Relaxed structures: GeP

One point defect at a time was put into a sheet of GeP: P vacancy (site 3 of 3); Ge vacancy (site 3 of 3). The perfect cell has 36 atoms. Its lattice was held, and the atoms relaxed.

A sheet of GeP, relaxed in PBE (GPAW):
36
Lattice="1.8485 -10.8201 0 9.6553 7.2175 0 0 0 17.9562" pbc="T T F"
P 8.765 -2.215 6.489
P 8.149 1.392 6.489
P 7.533 4.999 6.489
P 2.087 -7.067 7.248
P 5.797 -4.578 7.201
P 1.471 -3.461 7.248
P 5.181 -0.971 7.201
P 0.854 0.146 7.248
P 4.565 2.636 7.201
Ge 8.086 -4.187 7.62
Ge 7.469 -0.58 7.62
Ge 6.853 3.027 7.62
Ge 10.679 -1.888 7.845
Ge 10.063 1.719 7.845
Ge 9.446 5.326 7.845
Ge 5.71 -6.448 8.671
Ge 5.094 -2.842 8.671
Ge 4.477 0.765 8.671
Ge 3.336 -6.854 9.285
Ge 2.72 -3.247 9.285
Ge 2.104 0.359 9.285
Ge 8.022 -4.197 10.111
Ge 7.406 -0.591 10.111
Ge 6.79 3.016 10.111
Ge 10.616 -1.898 10.336
Ge 9.999 1.708 10.336
Ge 9.383 5.315 10.336
P 6.959 -6.235 10.708
P 6.343 -2.628 10.708
P 5.727 0.978 10.708
P 3.249 -8.725 10.755
P 2.633 -5.118 10.755
P 2.017 -1.511 10.755
P 9.936 -3.87 11.467
P 9.32 -0.264 11.467
P 8.704 3.343 11.467

A neutral P vacancy (site 3 of 3) in a sheet of GeP, 36-atom cell, relaxed in PBE (GPAW):
35
Lattice="1.8485 -10.8201 0 9.6553 7.2175 0 0 0 17.9562" pbc="T T F"
P 8.7 -2.226 6.449
P 8.116 1.403 6.494
P 7.505 4.978 6.494
P 2.104 -7.003 7.205
P 1.467 -3.461 7.214
P 0.892 0.091 7.205
P 5.761 -4.606 7.261
P 5.138 -0.956 7.261
P 4.533 2.63 7.276
Ge 8.067 -4.201 7.62
Ge 7.447 -0.572 7.62
Ge 10.717 -1.881 7.658
Ge 6.827 3.022 7.658
Ge 10.043 1.731 7.834
Ge 9.432 5.308 7.834
Ge 5.097 -2.841 8.705
Ge 5.664 -6.48 8.765
Ge 4.424 0.779 8.765
Ge 3.208 -6.967 9.35
Ge 2.709 -3.249 9.254
Ge 1.946 0.423 9.35
Ge 8.068 -4.161 10.11
Ge 10.845 -1.859 10.147
Ge 7.462 -0.61 10.11
Ge 6.78 3.014 10.149
Ge 9.991 1.724 10.329
Ge 9.38 5.297 10.329
P 2.616 -5.115 10.741
P 6.375 -2.623 10.733
P 2.002 -1.52 10.741
P 6.994 -6.201 10.76
P 5.771 0.957 10.76
P 10.045 -3.777 11.392
P 9.454 -0.315 11.392
P 8.697 3.342 11.486

A neutral Ge vacancy (site 3 of 3) in a sheet of GeP, 36-atom cell, relaxed in PBE (GPAW):
35
Lattice="1.8485 -10.8201 0 9.6553 7.2175 0 0 0 17.9562" pbc="T T F"
P 8.873 -2.171 6.508
P 8.196 1.4 6.538
P 7.649 4.993 6.508
P 5.955 -4.551 7.131
P 5.205 -0.969 7.187
P 4.589 2.642 7.187
P 2.104 -6.983 7.312
P 1.515 -3.535 7.312
P 0.926 0.158 7.357
Ge 8.217 -4.164 7.606
Ge 7.493 -0.585 7.62
Ge 6.874 3.039 7.62
Ge 10.765 -1.836 7.9
Ge 9.545 5.306 7.9
Ge 10.034 1.714 7.982
Ge 5.778 -6.393 8.625
Ge 5.176 -2.871 8.625
Ge 4.505 0.77 8.665
Ge 3.372 -6.525 9.277
Ge 2.863 -3.546 9.277
Ge 2.162 0.369 9.388
Ge 8.131 -4.179 10.094
Ge 7.409 -0.588 10.098
Ge 6.793 3.015 10.098
Ge 10.716 -1.8 10.389
P 10.088 1.723 10.414
Ge 9.51 5.256 10.389
P 7.011 -6.19 10.68
P 6.407 -2.654 10.68
P 5.737 0.98 10.7
P 3.322 -8.515 10.782
P 2.155 -1.685 10.782
P 9.317 -0.125 11.395
P 8.747 3.211 11.395
P 10.055 -3.85 11.456
